Relaxed structures: TaNbWMo

A uniaxial stress strained TaNbWMo along [001]. Positive strain is tensile. The atoms and the rest of the lattice relaxed, so that the only stress is the imposed one.

TaNbWMo (F-43m), relaxed in LDA (Quantum ESPRESSO):
{"group": "F-43m", "cell": {"a": 6.357}, "sites": [["Mo", "4c", 0.25, 0.25, 0.25], ["Nb", "4b", 0, 0, 0.5], ["Ta", "4a", 0, 0, 0], ["W", "4d", 0.25, 0.25, 0.75]]}

TaNbWMo (F-43m), relaxed in MS2 (VASP):
{"group": "F-43m", "cell": {"a": 6.421}, "sites": [["Mo", "4c", 0.25, 0.25, 0.25], ["Nb", "4b", 0, 0, 0.5], ["Ta", "4a", 0, 0, 0], ["W", "4d", 0.25, 0.25, 0.75]]}

TaNbWMo (F-43m), relaxed in MS1 (VASP):
{"group": "F-43m", "cell": {"a": 6.418}, "sites": [["Mo", "4c", 0.25, 0.25, 0.25], ["Nb", "4b", 0, 0, 0.5], ["Ta", "4a", 0, 0, 0], ["W", "4d", 0.25, 0.25, 0.75]]}

TaNbWMo (F-43m), relaxed in HSE06 (our DFT code):
{"group": "F-43m", "cell": {"a": 6.424}, "sites": [["Mo", "4d", 0.25, 0.25, 0.75], ["Nb", "4b", 0, 0, 0.5], ["Ta", "4a", 0, 0, 0], ["W", "4c", 0.25, 0.25, 0.25]]}

TaNbWMo (F-43m), relaxed in HISS (our DFT code):
{"group": "F-43m", "cell": {"a": 6.42}, "sites": [["Mo", "4d", 0.25, 0.25, 0.75], ["Nb", "4b", 0, 0, 0.5], ["Ta", "4a", 0, 0, 0], ["W", "4c", 0.25, 0.25, 0.25]]}

TaNbWMo (F-43m), +0.75% uniaxial strain along [001], relaxed in r2SCAN (our DFT code):
{"group": "I-4m2", "cell": {"a": 4.547, "c": 6.494}, "sites": [["Mo", "2c", 0, 0.5, 0.25], ["Nb", "2b", 0, 0, 0.5], ["Ta", "2a", 0, 0, 0], ["W", "2d", 0, 0.5, 0.75]]}

TaNbWMo (F-43m), +0.75% uniaxial strain along [001], relaxed in PBEsol (VASP):
{"group": "I-4m2", "cell": {"a": 4.517, "c": 6.452}, "sites": [["Mo", "2c", 0, 0.5, 0.25], ["Nb", "2b", 0, 0, 0.5], ["Ta", "2a", 0, 0, 0], ["W", "2d", 0, 0.5, 0.75]]}

TaNbWMo (F-43m), +0.75% uniaxial strain along [001], relaxed in MS2 (VASP):
{"group": "I-4m2", "cell": {"a": 4.529, "c": 6.469}, "sites": [["Mo", "2c", 0, 0.5, 0.25], ["Nb", "2b", 0, 0, 0.5], ["Ta", "2a", 0, 0, 0], ["W", "2d", 0, 0.5, 0.75]]}

TaNbWMo (F-43m), +0.75% uniaxial strain along [001], relaxed in MS1 (VASP):
{"group": "I-4m2", "cell": {"a": 4.527, "c": 6.466}, "sites": [["Mo", "2c", 0, 0.5, 0.25], ["Nb", "2b", 0, 0, 0.5], ["Ta", "2a", 0, 0, 0], ["W", "2d", 0, 0.5, 0.75]]}

TaNbWMo (F-43m), +0.75% uniaxial strain along [001], relaxed in HSE06 (our DFT code):
{"group": "I-4m2", "cell": {"a": 4.531, "c": 6.472}, "sites": [["Mo", "2c", 0, 0.5, 0.25], ["Nb", "2b", 0, 0, 0.5], ["Ta", "2a", 0, 0, 0], ["W", "2d", 0, 0.5, 0.75]]}

TaNbWMo (F-43m), +0.75% uniaxial strain along [001], relaxed in HISS (our DFT code):
{"group": "I-4m2", "cell": {"a": 4.526, "c": 6.468}, "sites": [["Mo", "2c", 0, 0.5, 0.25], ["Nb", "2b", 0, 0, 0.5], ["Ta", "2a", 0, 0, 0], ["W", "2d", 0, 0.5, 0.75]]}

TaNbWMo (F-43m), +1.5% uniaxial strain along [001], relaxed in r2SCAN (our DFT code):
{"group": "I-4m2", "cell": {"a": 4.536, "c": 6.542}, "sites": [["Mo", "2c", 0, 0.5, 0.25], ["Nb", "2b", 0, 0, 0.5], ["Ta", "2a", 0, 0, 0], ["W", "2d", 0, 0.5, 0.75]]}

TaNbWMo (F-43m), +1.5% uniaxial strain along [001], relaxed in PBEsol (VASP):
{"group": "I-4m2", "cell": {"a": 4.507, "c": 6.5}, "sites": [["Mo", "2c", 0, 0.5, 0.25], ["Nb", "2b", 0, 0, 0.5], ["Ta", "2a", 0, 0, 0], ["W", "2d", 0, 0.5, 0.75]]}

TaNbWMo (F-43m), +1.5% uniaxial strain along [001], relaxed in MS2 (VASP):
{"group": "I-4m2", "cell": {"a": 4.519, "c": 6.517}, "sites": [["Mo", "2c", 0, 0.5, 0.25], ["Nb", "2b", 0, 0, 0.5], ["Ta", "2a", 0, 0, 0], ["W", "2d", 0, 0.5, 0.75]]}

TaNbWMo (F-43m), +1.5% uniaxial strain along [001], relaxed in MS1 (VASP):
{"group": "I-4m2", "cell": {"a": 4.517, "c": 6.514}, "sites": [["Mo", "2c", 0, 0.5, 0.25], ["Nb", "2b", 0, 0, 0.5], ["Ta", "2a", 0, 0, 0], ["W", "2d", 0, 0.5, 0.75]]}

TaNbWMo (F-43m), +1.5% uniaxial strain along [001], relaxed in HSE06 (our DFT code):
{"group": "I-4m2", "cell": {"a": 4.521, "c": 6.521}, "sites": [["Mo", "2c", 0, 0.5, 0.25], ["Nb", "2b", 0, 0, 0.5], ["Ta", "2a", 0, 0, 0], ["W", "2d", 0, 0.5, 0.75]]}

TaNbWMo (F-43m), +1.5% uniaxial strain along [001], relaxed in HISS (our DFT code):
{"group": "I-4m2", "cell": {"a": 4.515, "c": 6.517}, "sites": [["Mo", "2c", 0, 0.5, 0.25], ["Nb", "2b", 0, 0, 0.5], ["Ta", "2a", 0, 0, 0], ["W", "2d", 0, 0.5, 0.75]]}

TaNbWMo (F-43m), +2.25% uniaxial strain along [001], relaxed in r2SCAN (our DFT code):
{"group": "I-4m2", "cell": {"a": 4.526, "c": 6.591}, "sites": [["Mo", "2c", 0, 0.5, 0.25], ["Nb", "2b", 0, 0, 0.5], ["Ta", "2a", 0, 0, 0], ["W", "2d", 0, 0.5, 0.75]]}

TaNbWMo (F-43m), +2.25% uniaxial strain along [001], relaxed in PBEsol (VASP):
{"group": "I-4m2", "cell": {"a": 4.497, "c": 6.548}, "sites": [["Mo", "2c", 0, 0.5, 0.25], ["Nb", "2b", 0, 0, 0.5], ["Ta", "2a", 0, 0, 0], ["W", "2d", 0, 0.5, 0.75]]}

TaNbWMo (F-43m), +2.25% uniaxial strain along [001], relaxed in LDA (Quantum ESPRESSO):
{"group": "I-4m2", "cell": {"a": 4.466, "c": 6.5}, "sites": [["Mo", "2c", 0, 0.5, 0.25], ["Nb", "2b", 0, 0, 0.5], ["Ta", "2a", 0, 0, 0], ["W", "2d", 0, 0.5, 0.75]]}

TaNbWMo (F-43m), +2.25% uniaxial strain along [001], relaxed in MS2 (VASP):
{"group": "I-4m2", "cell": {"a": 4.509, "c": 6.565}, "sites": [["Mo", "2c", 0, 0.5, 0.25], ["Nb", "2b", 0, 0, 0.5], ["Ta", "2a", 0, 0, 0], ["W", "2d", 0, 0.5, 0.75]]}

TaNbWMo (F-43m), +2.25% uniaxial strain along [001], relaxed in MS1 (VASP):
{"group": "I-4m2", "cell": {"a": 4.507, "c": 6.562}, "sites": [["Mo", "2c", 0, 0.5, 0.25], ["Nb", "2b", 0, 0, 0.5], ["Ta", "2a", 0, 0, 0], ["W", "2d", 0, 0.5, 0.75]]}

TaNbWMo (F-43m), +2.25% uniaxial strain along [001], relaxed in HSE06 (our DFT code):
{"group": "I-4m2", "cell": {"a": 4.511, "c": 6.569}, "sites": [["Mo", "2c", 0, 0.5, 0.25], ["Nb", "2b", 0, 0, 0.5], ["Ta", "2a", 0, 0, 0], ["W", "2d", 0, 0.5, 0.75]]}

TaNbWMo (F-43m), +2.25% uniaxial strain along [001], relaxed in HISS (our DFT code):
{"group": "I-4m2", "cell": {"a": 4.505, "c": 6.565}, "sites": [["Mo", "2c", 0, 0.5, 0.25], ["Nb", "2b", 0, 0, 0.5], ["Ta", "2a", 0, 0, 0], ["W", "2d", 0, 0.5, 0.75]]}

TaNbWMo (F-43m), +2.25% uniaxial strain along [001], other dimensions held, relaxed in r2SCAN (our DFT code):
{"group": "I-4m2", "cell": {"a": 4.558, "c": 6.591}, "sites": [["Mo", "2c", 0, 0.5, 0.25], ["Nb", "2b", 0, 0, 0.5], ["Ta", "2a", 0, 0, 0], ["W", "2d", 0, 0.5, 0.75]]}

TaNbWMo (F-43m), +2.25% uniaxial strain along [001], other dimensions held, relaxed in PBEsol (VASP):
{"group": "I-4m2", "cell": {"a": 4.528, "c": 6.548}, "sites": [["Mo", "2c", 0, 0.5, 0.25], ["Nb", "2b", 0, 0, 0.5], ["Ta", "2a", 0, 0, 0], ["W", "2d", 0, 0.5, 0.75]]}

TaNbWMo (F-43m), +2.25% uniaxial strain along [001], other dimensions held, relaxed in MS2 (VASP):
{"group": "I-4m2", "cell": {"a": 4.54, "c": 6.565}, "sites": [["Mo", "2c", 0, 0.5, 0.25], ["Nb", "2b", 0, 0, 0.5], ["Ta", "2a", 0, 0, 0], ["W", "2d", 0, 0.5, 0.75]]}

TaNbWMo (F-43m), +2.25% uniaxial strain along [001], other dimensions held, relaxed in MS1 (VASP):
{"group": "I-4m2", "cell": {"a": 4.538, "c": 6.562}, "sites": [["Mo", "2c", 0, 0.5, 0.25], ["Nb", "2b", 0, 0, 0.5], ["Ta", "2a", 0, 0, 0], ["W", "2d", 0, 0.5, 0.75]]}

TaNbWMo (F-43m), +2.25% uniaxial strain along [001], other dimensions held, relaxed in HSE06 (our DFT code):
{"group": "I-4m2", "cell": {"a": 4.543, "c": 6.569}, "sites": [["Mo", "2c", 0, 0.5, 0.25], ["Nb", "2b", 0, 0, 0.5], ["Ta", "2a", 0, 0, 0], ["W", "2d", 0, 0.5, 0.75]]}

TaNbWMo (F-43m), +2.25% uniaxial strain along [001], other dimensions held, relaxed in HISS (our DFT code):
{"group": "I-4m2", "cell": {"a": 4.54, "c": 6.565}, "sites": [["Mo", "2c", 0, 0.5, 0.25], ["Nb", "2b", 0, 0, 0.5], ["Ta", "2a", 0, 0, 0], ["W", "2d", 0, 0.5, 0.75]]}
